Computed properties of CoNi4Si10 (Immm)

The starting structure is that of NiSi2 (Fm-3m), with 1/5 of the Ni replaced by Co in one ordered arrangement.

Method
PBEsol: plane-wave DFT, gave the structure
PET-OMat-S: machine-learned potential, relaxed for itself

Computing times, on virtual CPUs of a shared Intel Xeon (Granite Rapids) server
Method | k-points | One run
PBEsol | 9×9×9 | 2.9 min on 2 CPUs
r2SCAN+rVV10 | 9×9×9 | 3.6 min on 2 CPUs
PET-OMat-S | n/a | under 1 s on 1 CPU
One run is the wall time to compute the 15-atom cell from scratch, at fixed geometry with those k-points, plus any analysis of its bands, orbitals and charges, which differs between methods.

The density of states is a broadened average over interpolated bands, and can be 20% or more from the value at the Fermi level itself. The properties listed below are for a state with no moment on Co or Ni. A review of the runs doubts the density of states, as the average over energy may be far from the value at the Fermi level itself, and can even change the other way.

Properties
Formation energy (eV/atom): PBEsol gives −0.501, PET-OMat-S gives −0.389
Volume per atom (Å³): PBEsol gives 12.84, PET-OMat-S gives 13.14
Bulk modulus (GPa): PBEsol gives 163, PET-OMat-S gives 144
Density of states within 0.4 eV of E_F (states/eV per atom): PBEsol gives 0.22
Shear modulus (GPa): PBEsol gives 68, PET-OMat-S gives 45
Highest phonon at Γ (cm⁻¹): PBEsol gives 418, PET-OMat-S gives 394

It has no band gap in PBEsol, and the states at the Fermi level are mainly Si s and Ni d.

Stability
At 0 K, PBEsol finds no imaginary vibration at the zone centre.

Structure
Orthorhombic, Immm (No. 71), with a = 3.797 Å, b = 5.352 Å, c = 18.962 Å
Si 4g (0, 0.253, 0), 8l (0, 0.251, 0.1995), 8l (0, 0.248, 0.4015)
Co 2c (0, 0, 1/2)
Ni 4i (0, 0, 0.1005), 4i (0, 0, 0.2996)